In6AsSb5 (P3m1)

This crystal was modelled from Ga6AsSb5 (P3m1; itself made from GaSb by substitution) by replacing Ga by In.

We optimised the atoms and lattice with plane-wave LDA in VASP, keeping the symmetry. For comparison we relaxed it with the machine-learned potential SevenNet-0.

Computing times, on virtual CPUs of a shared server
Method | k-points | One run
LDA (VASP) | 6×6×1 | 4.6 min on 1 CPU
r2SCAN (VASP) | 6×6×1 | 24 min on 1 CPU
SevenNet-0 | n/a | under 1 s on 1 CPU
One run is the wall time to compute the 12-atom cell from scratch, at fixed geometry with those k-points, plus any analysis of its bands, orbitals and charges, which differs between methods.

The crystal is trigonal, P3m1 (No. 156), with a = 4.522 Å, c = 22.114 Å. Its sites are In 1a (0, 0, 0.9955), 1c (2/3, 1/3, 0.8254), 1b (1/3, 2/3, 0.6743), 1a (0, 0, 0.5047), 1c (2/3, 1/3, 0.3350), 1b (1/3, 2/3, 0.1652); As 1b (1/3, 2/3, 0.7926); Sb 1c (2/3, 1/3, 0.9523), 1a (0, 0, 0.6307), 1c (2/3, 1/3, 0.4611), 1b (1/3, 2/3, 0.2914), 1a (0, 0, 0.1218).

At 0 K, SevenNet-0 finds no imaginary vibration in a supercell of 48 atoms.

Formation energy (eV/atom): LDA gives −0.090, SevenNet-0 gives −0.127
Volume per atom (Å³): LDA gives 32.64, SevenNet-0 gives 35.35
Bulk modulus (GPa): SevenNet-0 gives 38

It has no band gap in LDA.